Relaxed structures: LaCuTi2O6

In LaCuTi2O6, every Ti atom was replaced by Zr, Mo or Hf. Each began in the structure of LaCuTi2O6, and the atoms and the lattice relaxed within its symmetry.

LaCuHf2O6 (P4/mmm), held on the lattice of LaCuTi2O6, relaxed in PBE:
{"group": "P4/mmm", "cell": {"a": 3.866, "c": 7.892}, "sites": [["Cu", "1a", 0, 0, 0], ["Hf", "2h", 0.5, 0.5, 0.2424], ["La", "1b", 0, 0, 0.5], ["O", "1c", 0.5, 0.5, 0], ["O", "1d", 0.5, 0.5, 0.5], ["O", "4i", 0, 0.5, 0.2843]]}
